Relaxed structures: BaCaNb2O6

Biaxial strain was applied to BaCaNb2O6 in the (110) plane. Positive strain is tensile. The atoms and the rest of the lattice relaxed, so that the only stress is the imposed one.

BaCaNb2O6 (P4/mmm), -1.5% biaxial strain in the (110) plane, relaxed in PBEsol (VASP):
{"group": "Cmmm", "cell": {"a": 5.617, "b": 5.784, "c": 7.934}, "sites": [["Ba", "2d", 0, 0, 0.5], ["Ca", "2a", 0, 0, 0], ["Nb", "4l", 0, 0.5, 0.2446], ["O", "2b", 0, 0.5, 0], ["O", "2c", 0, 0.5, 0.5], ["O", "8m", 0.25, 0.25, 0.2389]]}

BaCaNb2O6 (P4/mmm), -0.75% biaxial strain in the (110) plane, relaxed in PBEsol (VASP):
{"group": "Cmmm", "cell": {"a": 5.66, "b": 5.744, "c": 7.995}, "sites": [["Ba", "2d", 0, 0, 0.5], ["Ca", "2a", 0, 0, 0], ["Nb", "4l", 0, 0.5, 0.2443], ["O", "2b", 0, 0.5, 0], ["O", "2c", 0, 0.5, 0.5], ["O", "8m", 0.25, 0.25, 0.239]]}

BaCaNb2O6 (P4/mmm), +0.75% biaxial strain in the (110) plane, relaxed in PBEsol (VASP):
{"group": "Cmmm", "cell": {"a": 5.663, "b": 5.746, "c": 8.116}, "sites": [["Ba", "2d", 0, 0, 0.5], ["Ca", "2a", 0, 0, 0], ["Nb", "4l", 0, 0.5, 0.2436], ["O", "2b", 0, 0.5, 0], ["O", "2c", 0, 0.5, 0.5], ["O", "8m", 0.25, 0.25, 0.2391]]}

BaCaNb2O6 (P4/mmm), +1.5% biaxial strain in the (110) plane, relaxed in PBEsol (VASP):
{"group": "Cmmm", "cell": {"a": 5.625, "b": 5.789, "c": 8.176}, "sites": [["Ba", "2d", 0, 0, 0.5], ["Ca", "2a", 0, 0, 0], ["Nb", "4l", 0, 0.5, 0.2431], ["O", "2b", 0, 0.5, 0], ["O", "2c", 0, 0.5, 0.5], ["O", "8m", 0.25, 0.25, 0.2391]]}

BaCaNb2O6 (P4/mmm), +1.5% biaxial strain in the (110) plane, other dimensions held, relaxed in PBEsol (VASP):
{"group": "Cmmm", "cell": {"a": 5.703, "b": 5.789, "c": 8.176}, "sites": [["Ba", "2d", 0, 0, 0.5], ["Ca", "2a", 0, 0, 0], ["Nb", "4l", 0, 0.5, 0.2432], ["O", "2b", 0, 0.5, 0], ["O", "2c", 0, 0.5, 0.5], ["O", "8m", 0.25, 0.25, 0.2391]]}
